YLuPt2In4 (Amm2)

YLuPt2In4 was modelled from YNiIn2 (Cmcm) by replacing 50% of the Y by Lu in an ordered pattern, then replacing Ni by Pt.

Method
Structure relaxed by r2SCAN in our DFT code. Relaxed separately: the hybrid HSE06 (our DFT code), PBEsol (our DFT code) and the machine-learned potential MACE-MPA-0.

Computing times, on virtual CPUs of a shared AMD EPYC server
Method | k-points | One run
r2SCAN (our DFT code) | 9×9×5 | 2.9 min on 1 CPU
r2SCAN (VASP) | 9×9×5 | not given
PBEsol (our DFT code) | 9×9×5 | 1.8 min on 1 CPU
r2SCAN (our DFT code, second run) | 9×9×5 | 1.8 min on 1 CPU
HSE06 (our DFT code) | 7×7×4 | 90 s on 6 CPUs
MACE-MPA-0 | n/a | under 1 s on 1 CPU
One run is the wall time to compute the 8-atom cell from scratch, at fixed geometry with those k-points, plus any analysis of its bands, orbitals and charges, which differs between methods.

HSE06 tends to make a metal's bands too wide and its moments too large, so a GGA is often nearer to measurement. The density of states is a broadened average over interpolated bands, and can be 20% or more from the value at the Fermi level itself.

Structure
data_YLuPt2In4
_symmetry_space_group_name_H-M 'Amm2'
_symmetry_Int_Tables_number 38
_cell_length_a 7.587
_cell_length_b 4.388
_cell_length_c 10.43
_cell_angle_alpha 90
_cell_angle_beta 90
_cell_angle_gamma 90
loop_
_atom_site_label
_atom_site_fract_x
_atom_site_fract_y
_atom_site_fract_z
Pt1 0.5 0 0.7861
Pt2 0 0 0.2147
Lu1 0.5 0 0.0731
Y1 0 0 0.9274
In1 0.3002 0 0.3625
In2 0.2022 0 0.6369

Properties
Property | r2SCAN | HSE06 | PBEsol | MACE-MPA-0
Formation energy (eV/atom) | −0.856 | −0.899 | −0.758 | −0.720
Volume per atom (Å³) | 21.70 | 21.74 | 21.21 | 22.12
Bulk modulus (GPa) | n/a | n/a | n/a | 87
Density of states at E_F (states/eV per atom) | 0.36 | 0.28 | 0.38 | n/a

It has no band gap in r2SCAN. It has none in HSE06 either.

Stability
At 0 K, MACE-MPA-0 finds no imaginary vibration in a supercell of 64 atoms.